Relaxed structures: CuGaO2

Superlattices of CuGaO2 and CuScO2 were built with (0001) interfaces. Each has n planes of Ga and then n of Sc, and n was varied. Each stands free: its atoms and lattice relaxed, so the two kinds of layer share one in-plane lattice. The two pure crystals are given unstrained, in the same structure.

CuGaO2 (R-3m), relaxed in r2SCAN (VASP):
{"group": "R-3m", "cell": {"a": 2.974, "c": 17.195}, "sites": [["Cu", "3a", 0, 0, 0], ["Ga", "3b", 0, 0, 0.5], ["O", "6c", 0, 0, 0.1079]]}

Cu2ScGaO4 (R-3m), 1 + 1 superlattice, relaxed in PBEsol (Quantum ESPRESSO):
{"group": "R-3m", "cell": {"a": 3.085, "c": 34.13}, "sites": [["Cu", "6c", 0, 0, 0.251], ["Ga", "3a", 0, 0, 0], ["O", "6c", 0, 0, 0.1977], ["O", "6c", 0, 0, 0.3049], ["Sc", "3b", 0, 0, 0.5]]}

Cu2ScGaO4 (R-3m), 2 + 2 superlattice, relaxed in r2SCAN (VASP):
{"group": "R-3m", "cell": {"a": 3.099, "c": 68.699}, "sites": [["Cu", "3a", 0, 0, 0], ["Cu", "3b", 0, 0, 0.5], ["Cu", "6c", 0, 0, 0.2513], ["Ga", "6c", 0, 0, 0.3744], ["O", "6c", 0, 0, 0.0269], ["O", "6c", 0, 0, 0.2247], ["O", "6c", 0, 0, 0.2782], ["O", "6c", 0, 0, 0.4733], ["Sc", "6c", 0, 0, 0.1243]]}

Cu2ScGaO4 (R-3m), 2 + 2 superlattice, relaxed in PBEsol (Quantum ESPRESSO):
{"group": "R-3m", "cell": {"a": 3.085, "c": 68.263}, "sites": [["Cu", "3a", 0, 0, 0], ["Cu", "3b", 0, 0, 0.5], ["Cu", "6c", 0, 0, 0.2511], ["Ga", "6c", 0, 0, 0.3744], ["O", "6c", 0, 0, 0.0269], ["O", "6c", 0, 0, 0.2244], ["O", "6c", 0, 0, 0.278], ["O", "6c", 0, 0, 0.4733], ["Sc", "6c", 0, 0, 0.1244]]}

CuScO2 (R-3m), relaxed in r2SCAN (VASP):
{"group": "R-3m", "cell": {"a": 3.224, "c": 17.096}, "sites": [["Cu", "3a", 0, 0, 0], ["O", "6c", 0, 0, 0.107], ["Sc", "3b", 0, 0, 0.5]]}
